Relaxed structures: SrCuInS3

In SrCuInS3, one S atom in 18 (5-fold site) was replaced by Br or I. All runs used one cell of 36 atoms, in which the atoms and the lattice relaxed.

Br substituting for S (5-fold site) in SrCuInS3 (Cmcm), 1 in 18, relaxed in r2SCAN:
36
Lattice="5.8786 6.4105 0.0039 -5.8786 6.4105 0.0039 0 0.0063 10.1751" pbc="T T T"
In -1.928 6.36 0.066
In -0.031 12.771 0.07
S -3.919 8.107 0.591
S 0.008 8.11 0.561
S 3.911 8.11 0.561
Sr 1.96 9.648 2.387
Sr 0.006 3.232 2.502
S 1.96 5.485 2.523
Cu -3.919 6.824 2.51
Cu 0.009 6.832 2.519
Cu 3.91 6.832 2.519
Sr -1.965 9.642 2.506
S -1.957 5.49 2.59
S -0.003 11.901 2.594
S 0.079 8.199 4.407
S 3.84 8.199 4.407
S -3.919 8.104 4.456
In -0.144 0.166 5.039
In -1.816 6.576 5.043
In 1.96 6.414 5.069
Br -3.919 4.512 5.736
S 0.001 4.73 5.684
S 3.918 4.73 5.684
S 0.003 0.887 7.543
Sr 1.96 3.208 7.508
S -1.963 7.297 7.547
S 1.96 7.319 7.608
Cu -0.005 5.96 7.667
Cu 3.924 5.96 7.667
Sr -1.924 3.134 7.78
Sr -0.036 9.545 7.784
Cu -3.919 6.321 8.163
S -3.919 4.565 9.599
S 0.029 4.664 9.58
S 3.89 4.664 9.58
In 1.96 6.39 10.154

Br substituting for S (5-fold site) in SrCuInS3 (Cmcm), 1 in 18, relaxed in PBEsol:
36
Lattice="5.817 6.2998 0.0047 -5.817 6.2998 0.0047 0 0.0076 10.1066" pbc="T T T"
In -1.887 6.23 0.079
In -0.052 12.529 0.084
S -3.878 7.989 0.547
S -0.015 8.008 0.553
S 3.893 8.008 0.553
Sr 1.939 9.459 2.383
Sr 0.009 3.167 2.475
S 1.939 5.404 2.511
Cu -3.878 6.708 2.456
Cu 0.003 6.719 2.498
Cu 3.875 6.719 2.498
Sr -1.948 9.467 2.48
S -1.94 5.385 2.584
S 0.001 11.685 2.589
S -3.878 7.982 4.405
S 0.059 8.094 4.374
S 3.818 8.094 4.374
In -0.134 0.162 5.01
In 1.939 6.301 5.031
In -1.805 6.462 5.015
Br -3.878 4.424 5.65
S -0.026 4.615 5.661
S 3.904 4.615 5.661
S 0.008 0.877 7.487
Sr 1.939 3.182 7.462
S -1.947 7.177 7.492
S 1.939 7.181 7.548
Cu -0.009 5.862 7.632
Cu 3.887 5.862 7.632
Sr -1.908 3.094 7.697
Sr -0.031 9.394 7.701
Cu -3.878 6.271 8.233
S 0.018 4.538 9.521
S 3.86 4.538 9.521
S -3.878 4.438 9.554
In 1.939 6.289 10.084

I substituting for S (5-fold site) in SrCuInS3 (Cmcm), 1 in 18, relaxed in r2SCAN:
36
Lattice="5.8807 6.4343 0.0716 -5.8807 6.4343 0.0716 0 0.1162 10.2749" pbc="T T T"
In -1.955 6.399 0.122
In -0.006 12.834 0.194
S -3.92 8.139 0.657
S 0.001 8.13 0.66
S 3.919 8.13 0.66
Sr 1.96 9.717 2.422
Sr 0 3.282 2.488
S 1.96 5.523 2.586
S -1.963 5.551 2.63
Cu -3.92 6.907 2.641
Cu 0.009 6.857 2.642
Cu 3.911 6.857 2.642
Sr -1.96 9.716 2.56
S 0.003 11.985 2.702
S -3.92 8.222 4.54
S 0.091 8.269 4.471
S 3.829 8.269 4.471
In -0.161 0.268 5.089
In 1.96 6.485 5.19
In -1.799 6.702 5.161
I -3.92 4.53 5.818
S 0.011 4.84 5.823
S 3.909 4.84 5.823
S 0.006 0.983 7.643
Sr 1.96 3.304 7.677
S -1.966 7.417 7.715
Cu -0.011 6.054 7.787
Cu 3.932 6.054 7.787
S 1.96 7.424 7.798
Sr -1.901 3.18 8.098
Cu -3.92 6.32 8.126
Sr -0.059 9.614 8.17
S 0.024 4.81 9.747
S 3.896 4.81 9.747
S -3.92 4.727 9.766
In 1.96 6.517 10.332

I substituting for S (5-fold site) in SrCuInS3 (Cmcm), 1 in 18, relaxed in PBEsol:
36
Lattice="5.8281 6.315 0.0737 -5.8281 6.315 0.0737 0 0.1183 10.1879" pbc="T T T"
In -1.941 6.279 0.111
In -0.002 12.594 0.184
S -3.885 8.019 0.638
S -0.006 8.01 0.652
S 3.891 8.01 0.652
Sr 1.943 9.528 2.406
Sr 0 3.216 2.471
Sr -1.942 9.531 2.544
S 1.943 5.433 2.59
S -1.949 5.451 2.618
Cu 0.004 6.745 2.622
Cu 3.882 6.745 2.622
Cu -3.885 6.784 2.608
S 0.006 11.766 2.692
S 0.095 8.158 4.444
S 3.79 8.158 4.444
S -3.885 8.101 4.502
In -0.16 0.267 5.036
In -1.782 6.582 5.11
In 1.943 6.354 5.155
I -3.885 4.438 5.753
S -0.008 4.715 5.793
S 3.893 4.715 5.793
S 0.008 0.957 7.577
Sr 1.943 3.25 7.648
Cu -0.007 5.948 7.74
Cu 3.893 5.948 7.74
S -1.951 7.272 7.651
S 1.943 7.29 7.722
Sr -1.877 3.137 8.003
Cu -3.885 6.155 8.028
Sr -0.066 9.452 8.077
S -3.885 4.605 9.692
S 0.028 4.692 9.685
S 3.858 4.692 9.685
In 1.943 6.412 10.252
